Relaxed structures: Zn3SbI3

One point defect at a time was put into Zn3SbI3: Zn-on-Sb antisite; I vacancy (site 3 of 3); Zn interstitial. The perfect cell has 28 atoms. Its lattice was held, and the atoms relaxed.

Zn3SbI3 (Pm), relaxed in PBEsol:
{"group": "Pm", "cell": {"a": 7.128, "b": 4.363, "c": 7.461, "beta": 90.34}, "sites": [["I", "1a", 0.3628, 0, 0.0537], ["I", "1b", 0.3527, 0.5, 0.5502], ["I", "1b", 0.8762, 0.5, 0.1977], ["Sb", "1a", 0.8552, 0, 0.6922], ["Zn", "1a", 0.5, 0, 0.7301], ["Zn", "1a", 0.9994, 0, 0.0042], ["Zn", "1b", 0.9668, 0.5, 0.5557]]}

A neutral Zn-on-Sb antisite in Zn3SbI3 (Pm), 28-atom cell, spin-polarized, relaxed in PBEsol:
28
Lattice="-7.0798 0 -7.4653 7.177 0 -7.456 7.1284 -8.7252 0.0046" pbc="T T T"
I 6.203 -6.445 -13.328
I 2.488 -2.278 -10.857
I 2.754 -6.503 -10.835
Zn 6.871 -6.464 -10.783
Zn -0.257 -2.261 -10.787
Sb -0.791 0 -9.658
Zn 3.464 0 -9.578
Sb -0.985 -4.37 -9.524
Sb 6.144 -4.355 -9.52
Zn 3.597 -4.256 -9.376
Zn -3.282 0 -9.411
I -4.867 0 -7.345
Zn 0.085 0 -7.264
Zn -0.035 -4.355 -7.159
Zn 7.093 -4.37 -7.155
I 2.688 0 -7.076
I 9.714 -4.384 -6.975
I 2.586 -4.341 -6.98
I 6.154 -2.28 -5.867
I 6.302 -6.647 -5.729
I -0.826 -2.078 -5.734
I 2.439 -6.447 -3.397
I 2.706 -2.222 -3.375
Zn 7.014 -6.564 -3.021
Zn -0.114 -2.161 -3.025
Zn -1.451 0 -2.622
Zn 0.868 0 -2.086
Zn 3.548 -4.469 -1.915

A neutral Zn-on-Sb antisite in Zn3SbI3 (Pm), 28-atom cell, spin-polarized, relaxed in r2SCAN:
28
Lattice="-7.1726 0 -7.5719 7.2533 0 -7.5456 7.213 -8.8083 0.0131" pbc="T T T"
I 6.278 -6.503 -13.464
I 2.763 -6.569 -10.966
I 2.504 -2.292 -10.979
Zn 6.931 -6.521 -10.879
Zn -0.282 -2.287 -10.892
Sb -0.815 0 -9.786
Zn 3.53 0 -9.681
Sb -1.012 -4.428 -9.649
Sb 6.201 -4.381 -9.636
Zn 3.645 -4.274 -9.501
Zn -3.309 0 -9.533
I -4.932 0 -7.485
Zn 0.065 0 -7.383
Zn -0.055 -4.43 -7.274
Zn 7.158 -4.379 -7.261
I 2.685 0 -7.181
I 2.59 -4.399 -7.108
I 9.803 -4.409 -7.095
I 6.237 -2.306 -5.905
I 6.377 -6.705 -5.808
I -0.836 -2.104 -5.821
I 2.464 -6.516 -3.42
I 2.723 -2.239 -3.408
Zn 7.09 -6.618 -3.061
Zn -0.123 -2.19 -3.074
Zn -1.455 0 -2.619
Zn 0.873 0 -2.124
Zn 3.605 -4.535 -1.943

A neutral I vacancy (site 3 of 3) in Zn3SbI3 (Pm), 28-atom cell, relaxed in PBEsol:
27
Lattice="-7.0798 0 -7.4653 7.177 0 -7.456 7.1284 -8.7252 0.0046" pbc="T T T"
I 6.34 -6.544 -13.549
Zn 6.643 -6.544 -10.895
Zn -0.181 -2.196 -10.884
I 2.575 -2.221 -10.82
I 2.512 -6.544 -10.735
Sb -0.946 -4.341 -9.769
Sb 6.201 -4.332 -9.794
Sb -0.928 -0.031 -9.798
Zn 3.653 -8.693 -9.466
Zn 3.653 -4.395 -9.466
Zn 3.767 -0.485 -9.193
Zn 0.13 -4.338 -7.463
Zn -6.999 -0.025 -7.468
Zn 7.159 -8.723 -7.444
Zn 7.159 -4.365 -7.444
I 2.69 -4.329 -7.012
I -4.439 -0.034 -7.016
I 9.741 -8.691 -6.948
I 9.741 -4.396 -6.948
I -0.88 -2.189 -6.066
I 6.249 -2.173 -6.061
I 6.238 -6.544 -6.041
Zn 6.78 -6.544 -3.377
Zn -0.229 -2.167 -3.423
I 2.527 -2.141 -3.359
Sb -0.994 -0.022 -2.308
Zn 3.718 -3.878 -1.732

A neutral I vacancy (site 3 of 3) in Zn3SbI3 (Pm), 28-atom cell, relaxed in r2SCAN:
27
Lattice="-7.1726 0 -7.5719 7.2533 0 -7.5456 7.213 -8.8083 0.0131" pbc="T T T"
I 6.437 -6.606 -13.644
Zn 6.646 -6.606 -10.95
I 2.647 -6.606 -10.92
Zn -0.182 -2.231 -10.938
I 2.601 -2.174 -10.906
Sb -0.991 -4.426 -9.905
Sb 6.245 -4.36 -9.858
Sb -0.968 -0.044 -9.871
Zn 10.873 -8.702 -9.552
Zn 3.683 -4.358 -9.588
Zn -3.53 -0.046 -9.602
Zn 0.066 -4.364 -7.579
Zn 7.271 -8.771 -7.519
Zn 7.271 -4.441 -7.519
I 2.66 -4.399 -7.154
I -4.553 -0.005 -7.167
I 9.859 -8.773 -7.102
I 9.859 -4.439 -7.102
I -0.841 -2.193 -6.085
I 6.372 -2.211 -6.072
I 6.355 -6.606 -6.045
Zn -0.222 -2.173 -3.379
Zn 7.05 -6.606 -3.322
I 2.561 -2.23 -3.347
Sb 6.182 -8.787 -2.333
Zn 3.62 -4.511 -2.006
Zn 0.026 -0.04 -0.02

A neutral Zn interstitial in Zn3SbI3 (Pm), 28-atom cell, relaxed in PBEsol:
29
Lattice="-7.0798 0 -7.4653 7.177 0 -7.456 7.1284 -8.7252 0.0046" pbc="T T T"
Zn 0.308 -0.237 -14.593
I 6.066 -6.063 -13.399
Zn 8.022 -8.399 -12.376
I 2.745 -2.259 -11.029
I 2.51 -6.511 -10.908
Zn 7.038 -6.308 -10.892
Zn 0.017 -2.189 -10.941
Zn -3.351 -0.004 -10.094
Sb 6.344 -8.634 -10.011
Sb 6.262 -4.226 -9.742
Sb -1.017 -4.123 -9.672
Zn 3.722 -4.433 -9.606
Zn 3.768 -0.096 -9.567
I -4.036 -0.894 -7.695
Zn 7.179 -8.704 -7.559
Zn 7.13 -4.551 -7.389
Zn 0.122 -4.235 -7.412
I 9.715 -4.82 -7.211
I 2.699 -4.539 -7.187
I 2.635 -0.163 -7.219
I 6.25 -6.689 -5.963
I 6.107 -2.563 -5.967
I -0.758 -2.047 -5.99
I 2.618 -2.22 -3.81
I 2.694 -6.781 -3.607
Zn -0.063 -2.032 -3.322
Zn 6.672 -6.448 -3.109
Sb 6.28 -8.711 -2.029
Zn 3.725 -3.273 -1.504

A neutral Zn interstitial in Zn3SbI3 (Pm), 28-atom cell, relaxed in r2SCAN:
29
Lattice="-7.1726 0 -7.5719 7.2533 0 -7.5456 7.213 -8.8083 0.0131" pbc="T T T"
Zn 0.286 -0.23 -14.789
I 6.087 -6.069 -13.544
Zn 8.112 -8.376 -12.6
I 2.759 -2.304 -11.152
Zn 0.002 -2.242 -11.074
I 2.55 -6.595 -11.025
Zn 7.015 -6.367 -11.011
Sb 6.43 -8.74 -10.168
Zn -3.362 -0.004 -10.216
Sb 6.309 -4.266 -9.842
Sb -1.04 -4.166 -9.775
Zn 3.759 -4.484 -9.718
Zn 3.824 -0.099 -9.699
I -4.061 -0.888 -7.811
Zn 7.266 -8.763 -7.698
Zn 7.185 -4.6 -7.485
Zn 0.099 -4.256 -7.501
I 2.656 -0.161 -7.352
I 9.793 -4.844 -7.33
I 2.69 -4.625 -7.299
I 6.344 -6.761 -6.054
I -0.726 -2.038 -6.066
I 6.202 -2.593 -6.028
I 2.646 -2.253 -3.826
I 2.722 -6.874 -3.671
Zn -0.071 -2.069 -3.345
Zn 6.731 -6.516 -3.062
Sb -0.858 -0.007 -2.055
Zn 3.773 -3.316 -1.526
